Relaxed structures: Pt2Ni2GeSi3

One point defect at a time was put into Pt2Ni2GeSi3: Si vacancy (next to 4 Ni and 1 Pt); Si vacancy (next to 2 Ni, 4 Pt and 2 Si). The perfect cell has 32 atoms. Its lattice was held, and the atoms relaxed.

A neutral Si vacancy (next to 4 Ni and 1 Pt) in Pt2Ni2GeSi3 (Pm), 32-atom cell, relaxed in PBEsol:
31
Lattice="-5.3663 0 5.8326 5.4002 0 5.8649 -5.3833 6.9489 -0.0161" pbc="T T T"
Pt -2.701 5.19 1.886
Pt -2.664 1.737 1.987
Si -4.405 3.465 2.508
Si 0.987 0.009 2.593
Si -6.343 5.232 3.484
Si -0.959 5.191 3.501
Si -0.91 1.737 3.594
Ni -2.57 6.872 3.997
Ni -2.71 3.51 4.077
Ni -8.093 6.913 4.061
Ni -5.328 3.486 4.635
Ni 0.047 3.525 4.669
Ni -5.337 6.899 4.653
Si -3.713 1.737 5.197
Si -3.689 5.267 5.21
Ge -1.718 0.02 6.219
Ge 3.568 0.087 6.19
Ge -7.198 3.388 6.157
Ge -1.718 3.454 6.219
Pt -5.331 1.737 6.937
Pt -5.344 5.188 6.928
Pt 0.039 5.235 6.944
Pt 0.079 1.737 6.982
Pt -2.684 5.234 7.735
Pt -2.706 1.737 7.8
Si 0.996 0.01 8.373
Si -4.379 3.466 8.425
Si -0.95 1.737 9.359
Ni -2.553 3.552 9.846
Ni -5.311 6.937 10.484
Si -3.672 5.156 11.059

A neutral Si vacancy (next to 2 Ni, 4 Pt and 2 Si) in Pt2Ni2GeSi3 (Pm), 32-atom cell, relaxed in PBEsol:
31
Lattice="-5.3663 0 5.8326 5.4002 0 5.8649 -5.3833 6.9489 -0.0161" pbc="T T T"
Pt -2.712 5.162 1.908
Pt -2.681 1.751 1.955
Si -4.428 3.523 2.505
Si -6.228 5.291 3.443
Si -0.845 1.658 3.459
Si -0.97 5.224 3.502
Ni -2.646 0 4.085
Ni 2.696 0 4.059
Ni -2.686 3.479 4.079
Ni -5.329 3.462 4.623
Ni 0.054 3.487 4.64
Ni -0.002 0 4.761
Si 1.608 1.704 5.11
Si -3.776 5.245 5.094
Si -3.669 1.731 5.263
Ge 3.607 0 6.21
Ge -7.078 3.437 6.205
Ge -1.695 3.512 6.221
Ge -1.767 0 6.297
Pt -5.35 1.633 6.938
Pt -5.308 5.2 6.936
Pt 0.076 1.749 6.952
Pt 0.033 5.316 6.954
Pt -2.695 1.787 7.756
Pt -2.664 5.198 7.803
Si 1.02 0 8.406
Si -4.411 3.426 8.354
Si -0.953 1.725 9.35
Ni -2.669 3.47 9.927
Ni 0.097 0 10.511
Si -3.652 5.218 11.112
